Trigonal Pd2Au7Sn3 from first principles

Pd2Au7Sn3 was modelled from Ag2Cu7Sn3 (P3m1; itself made from Cu3Sn by substitution) by replacing Cu by Co, then replacing Ag by Pd, then replacing Co by Au.

PBEsol: plane-wave DFT (VASP), gave the structure
PET-OMat-S: machine-learned potential, relaxed for itself

Computing times, on virtual CPUs of a shared server
Method | k-points | One run
PBEsol (VASP) | 8×8×3 | 2.2 min on 2 CPUs
rSCAN (VASP) | 8×8×3 | 3.4 min on 8 CPUs
PET-OMat-S | n/a | under 1 s on 1 CPU
One run is the wall time to compute the 12-atom cell from scratch, at fixed geometry with those k-points, plus any analysis of its bands, orbitals and charges, which differs between methods.

An atom moved by 1.0 Å as the cell relaxed, so its bonds may not be those that it was built with. A machine-learned potential finds that this structure, once disturbed, distorts and gains at least 19 meV per atom. The density of states is a broadened average over interpolated bands, and can be 20% or more from the value at the Fermi level itself.

data_Pd2Au7Sn3
_symmetry_space_group_name_H-M 'P3m1'
_symmetry_Int_Tables_number 156
_cell_length_a 4.625
_cell_length_b 4.625
_cell_length_c 11.593
_cell_angle_alpha 90
_cell_angle_beta 90
_cell_angle_gamma 120
loop_
_atom_site_label
_atom_site_fract_x
_atom_site_fract_y
_atom_site_fract_z
Au1 0.3333 0.6667 0.7556
Au2 0 0 0.8258
Au3 0.6667 0.3333 0.9223
Au4 0 0 0.5656
Au5 0.6667 0.3333 0.4174
Au6 0.3333 0.6667 0.5046
Au7 0.3333 0.6667 0.0054
Pd1 0.6667 0.3333 0.1731
Pd2 0 0 0.3154
Sn1 0 0 0.0785
Sn2 0.6667 0.3333 0.6697
Sn3 0.3333 0.6667 0.2665

Property | Method and value
Formation energy (eV/atom) | PBEsol gives −0.154, PET-OMat-S gives −0.154
Volume per atom (Å³) | PBEsol gives 17.90, PET-OMat-S gives 18.95
Density of states within 0.4 eV of E_F (states/eV per atom) | PBEsol gives 0.31

It has no band gap in PBEsol.

At 0 K, PET-OMat-S finds almost no stiffness against one strain.